Computed properties of GeCS4 (I-4)

GeCS4 was modelled from GeSiS4 (I-4; itself made from GeS2 by substitution) by replacing Si by C.

The geometry is from PBEsol (VASP, 520 eV cutoff) under symmetry constraints. Single-point runs followed with the hybrid PBE0@PBE (GPAW). Values from the machine-learned potential MACE-MPA-0 and r2SCAN (VASP) follow a separate relaxation.

Computing times, on virtual CPUs of a shared Intel Xeon server
Method | k-points | One run
PBEsol (VASP) | 6×6×6 | not given
r2SCAN (VASP) | 6×6×6 | not given
PBE0@PBE (GPAW) | 3×3×3 | 42 s on 1 CPU
MACE-MPA-0 | n/a | under 1 s on 1 CPU
One run is the wall time to compute the 6-atom cell from scratch, at fixed geometry with those k-points, plus any analysis of its bands, orbitals and charges, which differs between methods.

The PBE0@PBE k-mesh misses a band edge, which was reached by a step of 0.41 eV along the PBEsol bands. The formation energy's elemental references include diamond-cubic C and the S8 molecule.

data_GeCS4
_symmetry_space_group_name_H-M 'I-4'
_symmetry_Int_Tables_number 82
_cell_length_a 5.314
_cell_length_b 5.314
_cell_length_c 8.092
_cell_angle_alpha 90
_cell_angle_beta 90
_cell_angle_gamma 90
loop_
_atom_site_label
_atom_site_fract_x
_atom_site_fract_y
_atom_site_fract_z
C1 0 0 0
S1 0.2189 0.1968 0.1162
Ge1 0 0.5 0.25

Ge has 4 S at 2.26 Å; C has 4 S at 1.83 Å.

Property | PBEsol | PBE0@PBE | MACE-MPA-0 | r2SCAN
Band gap (eV) | 1.61 | 3.39 | n/a | 2.18
Formation energy (eV/atom) | 0.068 | n/a | 0.137 | 0.056
Volume per atom (Å³) | 19.04 | n/a | 20.51 | 19.80
Mean static permittivity | 9.4 | n/a | n/a | n/a
Bulk modulus (GPa) | 35 | n/a | 31 | n/a
Harmonic-mean electron mass (m_e) | 0.813 | n/a | n/a | 0.938

In PBEsol the gap is indirect; the valence edge is mainly S p; the conduction edge is mainly S p and C s.

At 0 K, PBEsol finds no imaginary vibration at the zone centre. In PBEsol it is unstable against its elements.